Relaxed structures: CdHgSTe

Hydrostatic pressure was applied to CdHgSTe. The atoms and the lattice relaxed at each pressure.

CdHgSTe (R3m), at 0.5 GPa, relaxed in PBEsol:
{"group": "R3m", "cell": {"a": 4.352, "c": 21.395}, "sites": [["Cd", "3a", 0, 0, 0.5089], ["Hg", "3a", 0, 0, 0.9924], ["S", "3a", 0, 0, 0.6256], ["Te", "3a", 0, 0, 0.1231]]}

CdHgSTe (R3m), at 1 GPa, relaxed in PBEsol:
{"group": "R3m", "cell": {"a": 4.337, "c": 21.334}, "sites": [["Cd", "3a", 0, 0, 0.5089], ["Hg", "3a", 0, 0, 0.9923], ["S", "3a", 0, 0, 0.6257], ["Te", "3a", 0, 0, 0.1231]]}

CdHgSTe (R3m), at 1.5 GPa, relaxed in PBEsol:
{"group": "R3m", "cell": {"a": 4.322, "c": 21.276}, "sites": [["Cd", "3a", 0, 0, 0.509], ["Hg", "3a", 0, 0, 0.9922], ["S", "3a", 0, 0, 0.6258], ["Te", "3a", 0, 0, 0.123]]}
